Relaxed structures: LaNiAl2

Biaxial strain was applied to LaNiAl2 in the (001) plane. Positive strain is tensile. Indices refer to the conventional cell of the ordered crystal (Cmmm). The atoms and the rest of the lattice relaxed, so that the only stress is the imposed one.

LaNiAl2 (Cmmm), -0.75% biaxial strain in the (001) plane, relaxed in PBEsol (Quantum ESPRESSO):
{"group": "Cmmm", "cell": {"a": 4.238, "b": 17.575, "c": 4.216}, "sites": [["Al", "2b", 0, 0.5, 0], ["Al", "2d", 0, 0, 0.5], ["Al", "4j", 0, 0.293, 0.5], ["La", "4i", 0, 0.1402, 0], ["Ni", "4j", 0, 0.4291, 0.5]]}

LaNiAl2 (Cmmm), +0.75% biaxial strain in the (001) plane, relaxed in PBEsol (Quantum ESPRESSO):
{"group": "Cmmm", "cell": {"a": 4.302, "b": 17.84, "c": 4.171}, "sites": [["Al", "2b", 0, 0.5, 0], ["Al", "2d", 0, 0, 0.5], ["Al", "4j", 0, 0.2928, 0.5], ["La", "4i", 0, 0.1396, 0], ["Ni", "4j", 0, 0.429, 0.5]]}

LaNiAl2 (Cmmm), +1.5% biaxial strain in the (001) plane, relaxed in PBEsol (Quantum ESPRESSO):
{"group": "Cmmm", "cell": {"a": 4.334, "b": 17.973, "c": 4.14}, "sites": [["Al", "2b", 0, 0.5, 0], ["Al", "2d", 0, 0, 0.5], ["Al", "4j", 0, 0.2925, 0.5], ["La", "4i", 0, 0.1393, 0], ["Ni", "4j", 0, 0.4288, 0.5]]}

LaNiAl2 (Cmmm), +1.5% biaxial strain in the (001) plane, other dimensions held, relaxed in PBEsol (Quantum ESPRESSO):
{"group": "Cmmm", "cell": {"a": 4.334, "b": 17.973, "c": 4.194}, "sites": [["Al", "2b", 0, 0.5, 0], ["Al", "2d", 0, 0, 0.5], ["Al", "4j", 0, 0.2929, 0.5], ["La", "4i", 0, 0.1393, 0], ["Ni", "4j", 0, 0.4292, 0.5]]}
